Relaxed structures: CuFe5Se6

A uniaxial stress strained CuFe5Se6 along [11-20]. Positive strain is tensile. The atoms and the rest of the lattice relaxed, so that the only stress is the imposed one.

CuFe5Se6 (P-3m1), -1% uniaxial strain along [11-20], spin-polarized, relaxed in PBEsol (GPAW):
{"group": "C2/m", "cell": {"a": 6.375, "b": 3.632, "c": 15.186, "beta": 90.15}, "sites": [["Cu", "2a", 0, 0, 0], ["Fe", "2c", 0, 0, 0.5], ["Fe", "4i", 0.0003, 0, 0.825], ["Fe", "4i", 0.0011, 0, 0.662], ["Se", "4i", 0.1669, 0.5, 0.0968], ["Se", "4i", 0.1671, 0.5, 0.4133], ["Se", "4i", 0.1681, 0.5, 0.7481]]}

CuFe5Se6 (P-3m1), -2% uniaxial strain along [11-20], spin-polarized, relaxed in PBEsol (GPAW):
{"group": "C2/m", "cell": {"a": 6.52, "b": 3.596, "c": 15.174, "beta": 90.39}, "sites": [["Cu", "2a", 0, 0, 0], ["Fe", "2c", 0, 0, 0.5], ["Fe", "4i", 0.0034, 0, 0.8238], ["Fe", "4i", 0.004, 0, 0.6635], ["Se", "4i", 0.166, 0.5, 0.0957], ["Se", "4i", 0.1676, 0.5, 0.4206], ["Se", "4i", 0.1729, 0.5, 0.7508]]}

CuFe5Se6 (P-3m1), -3% uniaxial strain along [11-20], spin-polarized, relaxed in PBEsol (GPAW) (doubtful):
{"group": "C2/m", "cell": {"a": 6.538, "b": 3.559, "c": 15.221, "beta": 90.63}, "sites": [["Cu", "2a", 0, 0, 0], ["Fe", "2c", 0, 0, 0.5], ["Fe", "4i", 0.0046, 0, 0.8237], ["Fe", "4i", 0.0063, 0, 0.663], ["Se", "4i", 0.1656, 0.5, 0.0959], ["Se", "4i", 0.1674, 0.5, 0.4201], ["Se", "4i", 0.1749, 0.5, 0.7501]]}

CuFe5Se6 (P-3m1), -3% uniaxial strain along [11-20], other dimensions held, spin-polarized, relaxed in PBEsol (GPAW):
{"group": "C2/m", "cell": {"a": 6.355, "b": 3.559, "c": 15.135, "beta": 90.0}, "sites": [["Cu", "2a", 0, 0, 0], ["Fe", "2c", 0, 0, 0.5], ["Fe", "4i", 0.0005, 0, 0.1746], ["Fe", "4i", 0.0029, 0, 0.3382], ["Se", "4i", 0.1675, 0.5, 0.5856], ["Se", "4i", 0.1681, 0.5, 0.9037], ["Se", "4i", 0.1705, 0.5, 0.2527]]}
